Relaxed structures: Mg4Ir2GeSi

Films of Mg4Ir2GeSi with (11-20) faces were cut to different thicknesses. Each has the bulk's composition, and bare surfaces. The in-plane lattice was held at the bulk's, and all atoms relaxed.

The (11-20) surface of Mg4Ir2GeSi (P-6m2), 4.2 Å film, relaxed in r2SCAN:
16
Lattice="8.7894 0 0 0 7.3078 0 0 0 15.1079" pbc="T T F"
Ge 0 5.644 6.295
Mg 1.584 1.128 6.37
Mg 7.205 1.128 6.37
Mg 2.782 3.742 6.368
Mg 6.008 3.742 6.368
Si 4.395 6.559 6.505
Ir 4.395 1.5 6.842
Ir 0 3.353 6.871
Ir 0 7.007 8.237
Ir 4.395 5.154 8.266
Si 4.395 2.905 8.603
Mg 2.782 0.088 8.74
Mg 6.008 0.088 8.74
Mg 1.584 4.781 8.738
Mg 7.205 4.781 8.738
Ge 0 1.991 8.813

The (11-20) surface of Mg4Ir2GeSi (P-6m2), 4.2 Å film, relaxed in PBEsol:
16
Lattice="8.736 0 0 0 7.3032 0 0 0 15.1079" pbc="T T F"
Ge 0 5.636 6.283
Mg 1.585 1.117 6.365
Mg 7.151 1.117 6.365
Mg 2.762 3.753 6.358
Mg 5.974 3.753 6.358
Si 4.368 6.553 6.49
Ir 4.368 1.505 6.84
Ir 0 3.344 6.874
Ir 0 6.996 8.234
Ir 4.368 5.157 8.267
Si 4.368 2.902 8.618
Mg 2.762 0.101 8.75
Mg 5.974 0.101 8.75
Mg 1.585 4.769 8.743
Mg 7.151 4.769 8.743
Ge 0 1.985 8.825

The (11-20) surface of Mg4Ir2GeSi (P-6m2), 6.3 Å film, relaxed in r2SCAN:
24
Lattice="8.7894 0 0 0 7.3078 0 0 0 17.2158" pbc="T T F"
Mg 1.549 1.158 6.26
Mg 7.241 1.158 6.26
Mg 2.851 3.712 6.332
Mg 5.938 3.712 6.332
Ge 0 5.937 6.485
Ir 0 3.528 6.616
Ir 4.395 1.321 6.677
Si 4.395 6.279 6.674
Mg 2.848 0.126 8.608
Mg 5.941 0.126 8.608
Ge 0 2.286 8.608
Si 4.395 2.534 8.608
Mg 1.49 4.792 8.608
Mg 7.299 4.792 8.608
Ir 4.395 4.93 8.608
Ir 0 7.192 8.608
Ir 4.395 1.321 10.539
Si 4.395 6.279 10.541
Ir 0 3.528 10.599
Ge 0 5.937 10.731
Mg 2.851 3.712 10.884
Mg 5.938 3.712 10.884
Mg 1.549 1.158 10.956
Mg 7.241 1.158 10.956

The (11-20) surface of Mg4Ir2GeSi (P-6m2), 6.3 Å film, relaxed in PBEsol:
24
Lattice="8.736 0 0 0 7.3032 0 0 0 17.2158" pbc="T T F"
Mg 1.547 1.153 6.254
Mg 7.189 1.153 6.254
Mg 2.828 3.718 6.323
Mg 5.908 3.718 6.323
Ge 0 5.925 6.476
Ir 0 3.515 6.616
Ir 4.368 1.33 6.676
Si 4.368 6.283 6.668
Mg 2.821 0.131 8.608
Mg 5.915 0.131 8.608
Ge 0 2.268 8.608
Si 4.368 2.55 8.608
Mg 1.493 4.779 8.608
Mg 7.243 4.779 8.608
Ir 4.368 4.939 8.608
Ir 0 7.17 8.608
Ir 4.368 1.33 10.539
Si 4.368 6.283 10.548
Ir 0 3.515 10.6
Ge 0 5.925 10.74
Mg 2.828 3.718 10.893
Mg 5.908 3.718 10.893
Mg 1.547 1.153 10.962
Mg 7.189 1.153 10.962

The (11-20) surface of Mg4Ir2GeSi (P-6m2), 8.4 Å film, relaxed in r2SCAN:
32
Lattice="8.7894 0 0 0 7.3078 0 0 0 19.3237" pbc="T T F"
Mg 1.606 1.09 6.329
Mg 7.184 1.09 6.329
Mg 2.826 3.685 6.346
Mg 5.963 3.685 6.346
Ge 0 5.816 6.33
Si 4.395 6.381 6.617
Ir 4.395 1.374 6.744
Ir 0 3.461 6.684
Ir 0 7.304 8.415
Mg 1.476 4.886 8.52
Ir 4.395 4.884 8.511
Mg 7.314 4.886 8.52
Mg 2.898 0.08 8.654
Mg 5.892 0.08 8.654
Si 4.395 2.467 8.745
Ge 0 2.421 8.782
Ge 0 6.075 10.542
Si 4.395 6.121 10.578
Mg 2.898 3.733 10.67
Mg 5.892 3.733 10.67
Mg 1.476 1.232 10.804
Ir 4.395 1.23 10.813
Mg 7.314 1.232 10.804
Ir 0 3.65 10.909
Ir 4.395 5.028 12.58
Ir 0 7.115 12.639
Si 4.395 2.728 12.707
Mg 2.826 0.032 12.977
Mg 5.963 0.032 12.977
Ge 0 2.162 12.994
Mg 1.606 4.744 12.995
Mg 7.184 4.744 12.995

The (11-20) surface of Mg4Ir2GeSi (P-6m2), 8.4 Å film, relaxed in PBEsol:
32
Lattice="8.736 0 0 0 7.3032 0 0 0 19.3237" pbc="T T F"
Mg 1.596 1.096 6.331
Mg 7.14 1.096 6.331
Mg 2.809 3.693 6.341
Mg 5.927 3.693 6.341
Ge 0 5.827 6.331
Si 4.368 6.365 6.615
Ir 4.368 1.37 6.737
Ir 0 3.467 6.677
Ir 0 7.282 8.423
Mg 1.477 4.873 8.522
Ir 4.368 4.887 8.521
Mg 7.259 4.873 8.522
Mg 2.871 0.078 8.651
Mg 5.865 0.078 8.651
Si 4.368 2.474 8.737
Ge 0 2.404 8.769
Ge 0 6.056 10.555
Si 4.368 6.126 10.586
Mg 2.871 3.729 10.673
Mg 5.865 3.729 10.673
Mg 1.477 1.222 10.802
Ir 4.368 1.235 10.802
Mg 7.259 1.222 10.802
Ir 0 3.63 10.9
Ir 4.368 5.022 12.586
Ir 0 7.118 12.646
Si 4.368 2.714 12.709
Mg 2.809 0.041 12.983
Mg 5.927 0.041 12.983
Ge 0 2.175 12.993
Mg 1.596 4.747 12.992
Mg 7.14 4.747 12.992

The (11-20) surface of Mg4Ir2GeSi (P-6m2), 10.5 Å film, relaxed in r2SCAN:
40
Lattice="8.7894 0 0 0 7.3078 0 0 0 21.4315" pbc="T T F"
Mg 1.581 1.122 6.348
Mg 7.208 1.122 6.348
Mg 2.838 3.706 6.369
Mg 5.951 3.706 6.369
Ge 0 5.893 6.386
Ir 0 3.517 6.615
Si 4.395 6.313 6.616
Ir 4.395 1.33 6.73
Ir 0 7.253 8.492
Ge 0 2.37 8.643
Mg 1.467 4.86 8.588
Ir 4.395 4.912 8.572
Mg 7.322 4.86 8.588
Mg 2.906 0.032 8.652
Mg 5.883 0.032 8.652
Si 4.395 2.505 8.68
Mg 1.458 1.228 10.716
Ir 4.395 1.222 10.716
Mg 7.331 1.228 10.716
Ir 0 3.661 10.716
Mg 2.927 3.689 10.716
Mg 5.862 3.689 10.716
Ge 0 6.135 10.716
Si 4.395 6.062 10.716
Mg 2.906 0.032 12.779
Mg 5.883 0.032 12.779
Ge 0 2.37 12.788
Si 4.395 2.505 12.752
Mg 1.467 4.86 12.843
Mg 7.322 4.86 12.843
Ir 4.395 4.912 12.86
Ir 0 7.253 12.94
Ir 4.395 1.33 14.701
Ir 0 3.517 14.816
Si 4.395 6.313 14.815
Ge 0 5.893 15.046
Mg 1.581 1.122 15.083
Mg 7.208 1.122 15.083
Mg 2.838 3.706 15.063
Mg 5.951 3.706 15.063

The (11-20) surface of Mg4Ir2GeSi (P-6m2), 10.5 Å film, relaxed in PBEsol:
40
Lattice="8.736 0 0 0 7.3032 0 0 0 21.4315" pbc="T T F"
Mg 1.577 1.121 6.346
Mg 7.159 1.121 6.346
Mg 2.817 3.71 6.362
Mg 5.919 3.71 6.362
Ge 0 5.895 6.384
Ir 0 3.519 6.615
Si 4.368 6.303 6.615
Ir 4.368 1.328 6.73
Ir 0 7.243 8.499
Ge 0 2.362 8.641
Mg 1.471 4.853 8.585
Ir 4.368 4.91 8.579
Mg 7.265 4.853 8.585
Mg 2.877 0.032 8.65
Mg 5.859 0.032 8.65
Si 4.368 2.508 8.679
Mg 1.459 1.224 10.716
Ir 4.368 1.225 10.716
Mg 7.277 1.224 10.716
Ir 0 3.65 10.716
Mg 2.899 3.689 10.716
Mg 5.837 3.689 10.716
Ge 0 6.121 10.716
Si 4.368 6.066 10.716
Mg 2.877 0.032 12.781
Mg 5.859 0.032 12.781
Ge 0 2.362 12.791
Si 4.368 2.508 12.752
Mg 1.471 4.853 12.846
Mg 7.265 4.853 12.846
Ir 4.368 4.91 12.852
Ir 0 7.243 12.932
Ir 4.368 1.328 14.702
Ir 0 3.519 14.816
Si 4.368 6.303 14.816
Ge 0 5.895 15.048
Mg 1.577 1.121 15.085
Mg 7.159 1.121 15.085
Mg 2.817 3.71 15.069
Mg 5.919 3.71 15.069
